Relaxed structures: H2Cd2SO6

The amount of Sb in H2Cd2SO6 was varied, by putting it in place of one Cd atom in cells of 44 and 22 atoms. In each cell the atoms and the lattice relaxed.

H2Cd2SO6 (C2/c), relaxed in r2SCAN+D3(BJ)-ATM:
{"group": "C2/c", "cell": {"a": 11.57, "b": 7.725, "c": 6.461, "beta": 116.67}, "sites": [["Cd", "8f", 0.2486, 0.0973, 0.1865], ["H", "8f", 0.0894, 0.1403, 0.6919], ["O", "8f", 0.0417, 0.2058, 0.1073], ["O", "8f", 0.1095, 0.4257, 0.4061], ["O", "8f", 0.1808, 0.1337, 0.7988], ["S", "4e", 0, 0.3137, 0.25]]}

Sb substituting for Cd in H2Cd2SO6 (C2/c), 12.5% Sb, relaxed in r2SCAN:
44
Lattice="2.8825 -3.9401 5.8895 2.8757 3.939 5.8922 -8.6677 -3.9317 5.8379" pbc="T T T"
O -1.631 -1.584 2.382
H -0.935 -1.03 3.957
Sb 0.934 0.871 4.107
O -0.222 -0.898 4.616
H -3.398 -1.138 4.684
Cd 0.571 -3.074 4.805
O -4.497 -3.42 6.391
O -2.771 -1.728 6.47
O 2.897 2.288 6.487
O 1.32 0.466 6.749
O 0.131 -2.878 7.028
Cd -0.674 -0.808 7.031
S -3.675 -2.559 7.297
H 3.216 -2.888 7.388
S 2.128 1.481 7.463
H 0.919 -2.814 7.589
Cd -0.927 -4.737 7.729
O -1.712 1.026 7.657
O -7.518 -3 7.854
O -4.576 -1.715 8.116
O -2.872 -3.424 8.208
O 3.089 0.786 8.37
O 1.832 -2.236 9.325
O -5.983 -4.605 9.409
O 0.029 -0.622 9.384
O -4.256 -6.268 9.545
H -3.837 -1.172 9.827
O 4.627 -0.818 9.841
Cd -2.051 0.766 9.917
O -1.278 -5.019 9.976
S 0.853 -1.5 10.235
S -5.117 -5.398 10.358
H -6.148 -0.885 10.366
O -3.128 -1.09 10.488
Cd -2.274 -3.148 10.588
O 0.029 -2.476 10.955
O -4.296 -4.46 11.181
O 1.666 -0.701 11.191
O -5.981 -6.178 11.272
Cd -3.558 -0.831 12.732
O -2.591 -2.82 12.849
H 0.408 -2.878 12.949
Cd -3.743 -4.602 13.468
H -1.881 -2.739 13.506

Sb substituting for Cd in H2Cd2SO6 (C2/c), 12.5% Sb, relaxed in PBEsol:
44
Lattice="2.8966 -3.8932 5.7636 2.9419 3.9325 5.7678 -8.8742 -3.9616 5.7423" pbc="T T T"
H -0.977 -1.16 3.867
Sb 0.851 0.845 3.961
O -0.271 -1.013 4.56
Cd 0.581 -3.094 4.734
H -3.549 -1.236 4.728
O -4.619 -3.405 6.281
O -2.872 -1.714 6.322
O 3.023 2.3 6.335
O 1.351 0.532 6.46
O 0.093 -2.868 6.925
Cd -0.741 -0.82 6.852
H 3.356 -2.693 6.967
S -3.761 -2.559 7.174
S 2.198 1.466 7.26
H 0.859 -2.766 7.543
O -1.712 1.039 7.454
Cd -0.93 -4.712 7.613
O -7.658 -2.913 7.58
O -4.638 -1.705 8.033
O -2.93 -3.429 8.062
O 1.323 2.335 8.101
O 3.108 0.681 8.154
O 1.706 -2.239 9.078
O -6.157 -4.529 9.246
O -0.035 -0.55 9.18
O -4.444 -6.231 9.304
H -3.895 -1.205 9.588
Cd -2.17 0.775 9.675
O -1.373 -5.003 9.821
O 4.658 -0.91 9.756
S 0.791 -1.449 10.02
S -5.283 -5.364 10.165
O -3.182 -1.083 10.269
Cd -2.335 -3.132 10.429
H -6.412 -1.111 10.424
O -0.052 -2.389 10.792
O 1.673 -0.677 10.945
O -4.429 -4.467 11.001
O -6.158 -6.174 11.065
H 0.469 -2.752 12.543
Cd -3.647 -0.796 12.473
O -2.745 -2.806 12.656
Cd -3.809 -4.614 13.278
H -2.045 -2.693 13.346

Sb substituting for Cd in H2Cd2SO6 (C2/c), 12.5% Sb, relaxed in r2SCAN+D3(BJ)-ATM:
44
Lattice="2.8804 -3.9204 5.8686 2.8738 3.9193 5.8713 -8.6427 -3.9124 5.8079" pbc="T T T"
O -1.63 -1.592 2.383
H -0.934 -1.031 3.936
Sb 0.932 0.876 4.096
O -0.222 -0.891 4.597
H -3.38 -1.144 4.672
Cd 0.58 -3.058 4.793
O -4.478 -3.425 6.358
O -2.751 -1.738 6.43
O 2.888 2.277 6.46
O 1.329 0.441 6.727
O 0.145 -2.866 7.011
Cd -0.669 -0.803 6.999
S -3.657 -2.562 7.26
H 3.214 -2.857 7.355
S 2.13 1.462 7.438
H 0.93 -2.795 7.576
O -1.718 1.021 7.616
Cd -0.916 -4.717 7.698
O -7.496 -2.978 7.814
O -4.556 -1.713 8.076
O -2.859 -3.424 8.176
O 3.099 0.775 8.34
O 1.83 -2.21 9.274
O 0.024 -0.603 9.349
O -5.978 -4.576 9.369
O -4.244 -6.229 9.501
H -3.834 -1.175 9.77
O 4.648 -0.806 9.811
O -1.261 -5 9.942
Cd -2.043 0.756 9.872
S 0.855 -1.483 10.191
S -5.102 -5.362 10.317
H -6.106 -0.881 10.333
O -3.131 -1.088 10.437
Cd -2.257 -3.133 10.544
O 0.038 -2.463 10.911
O -4.282 -4.415 11.13
O 1.669 -0.686 11.147
O -5.955 -6.141 11.239
Cd -3.548 -0.827 12.679
O -2.558 -2.801 12.8
H 0.405 -2.859 12.881
Cd -3.715 -4.579 13.408
H -1.855 -2.713 13.464

Sb substituting for Cd in H2Cd2SO6 (C2/c), 12.5% Sb, relaxed in HSE06:
44
Lattice="2.8798 -3.9797 5.9339 2.8754 3.9548 5.9196 -8.769 -3.9748 5.9331" pbc="T T T"
H -0.859 -1.088 3.885
Sb 0.916 0.78 4.172
O -0.169 -0.957 4.569
H -3.48 -1.136 4.69
Cd 0.575 -3.148 4.861
O 2.697 -2.264 5.567
O -4.601 -3.389 6.435
O -2.826 -1.756 6.503
O 2.858 2.197 6.498
O 1.268 0.418 6.811
O 0.072 -2.921 7.062
Cd -0.721 -0.853 7.166
S -3.74 -2.568 7.329
H 3.214 -2.954 7.549
S 2.094 1.43 7.498
H 0.851 -2.867 7.632
O -1.747 1.01 7.727
Cd -0.982 -4.788 7.787
O -7.649 -3.213 8.048
O -2.955 -3.448 8.225
O -4.605 -1.699 8.157
O 1.231 2.333 8.289
O 3.042 0.752 8.413
O 1.739 -2.373 9.419
O 0.005 -0.696 9.477
O -4.407 -6.275 9.732
O -6.084 -4.58 9.732
H -3.87 -1.216 9.842
O 4.661 -0.785 9.886
O -1.365 -5.034 10.037
Cd -2.176 0.807 9.981
S 0.824 -1.579 10.316
H -6.217 -0.902 10.45
O -3.191 -1.106 10.53
S -5.22 -5.435 10.612
Cd -2.312 -3.156 10.702
O -0.019 -2.494 11.087
O 1.677 -0.79 11.237
O -4.345 -4.563 11.439
Cd -3.72 -0.835 12.731
H 0.401 -2.933 13.03
O -2.68 -2.763 12.968
H -1.969 -2.618 13.606
Cd -3.748 -4.559 13.68
